Crystal record: W3ReO12 (I4mm)

This crystal was built from W3MoO12 (I4mm; itself made from WO3 by substitution) by replacing Mo by Re.

Method
VASP relaxed the cell in r2SCAN, with PBE PAW potentials (O, W_sv, Re), a 520 eV cutoff, Gaussian smearing of 0.1 eV. That geometry also served for EV93 (VASP). A copy was also relaxed with PBEsol (VASP).

Computing times, on virtual CPUs of a shared AMD EPYC server
Method | k-points | One run
r2SCAN (VASP) | 6×6×6 | 5.8 min on 2 CPUs
PBEsol (VASP) | 6×6×6 | 5.6 min on 1 CPU
EV93 (VASP) | 6×6×6 | 5.2 min on 1 CPU
SCAN (VASP) | 6×6×6 | 12 min on 1 CPU
One run is the wall time to compute the 16-atom cell from scratch, at fixed geometry with those k-points, plus any analysis of its bands, orbitals and charges, which differs between methods.

Optical values are for the mean permittivity over polarisations, from direct transitions, broadened by 0.1 eV or more, and lack excitons, local fields and phonons. They have a k-mesh of their own (8×8×8), which can leave them a few per cent off. Free electrons have Gaussian fillings of 0.2 eV here, and an assumed damping of 0.1 eV. In tests on transparent crystals, the index at 589 nm was typically 11% too high in PBEsol and 6% too high in r2SCAN. In tests on known metals, the reflectance of orange or red light was typically 5 points off, but up to 30 in coloured ones such as copper and gold. EV93 is Engel and Vosko's GGA, whose exchange was fitted to atoms' potentials and not to energies.

Structure
The crystal is tetragonal (I4mm). Its primitive cell in extended XYZ format, in Å:
16
Lattice="-3.7725 3.8773 -3.7725 3.7725 3.8773 3.7725 3.7725 -3.8773 -3.7725" pbc="T T T"
O 0 0.045 -3.772
O 0 7.69 0
O 0 1.941 -1.884
O 1.884 1.941 0
O 3.772 1.936 -1.907
O 1.907 1.936 -3.772
O 3.772 0.045 0
O 0 3.87 0
O 0 5.813 -1.865
O 1.865 5.813 0
O 3.772 -1.936 -1.888
O 1.888 -1.936 -3.772
Re 0 5.632 0
W 3.772 2.134 0
W 0 1.717 0
W 0 2.134 -3.772

Stability
The machine-learned potential SevenNet-l3i5 relaxes the crystal into a higher symmetry, or very nearly so.

Properties
Formation energy (eV/atom): r2SCAN gives −2.125, PBEsol gives −2.057
Volume per atom (Å³): r2SCAN gives 13.79, PBEsol gives 13.74
Reflectance at 589 nm (%): r2SCAN gives 15.7, PBEsol gives 22.4, EV93 gives 18.2
Refractive index at 589 nm: r2SCAN gives 2.30, PBEsol gives 2.77, EV93 gives 2.48

It has no band gap in r2SCAN, and the states at the Fermi level are mainly W d and Re d. In GPAW, PBEsol gives a reflectance at 589 nm of 16.7% (while in VASP it gives 22.4%) and a refractive index at 589 nm of 2.37 (while in VASP it gives 2.77).

Experiment
A sample of this composition has been made, with a cell that fits Pm-3m (Helbig, 2008).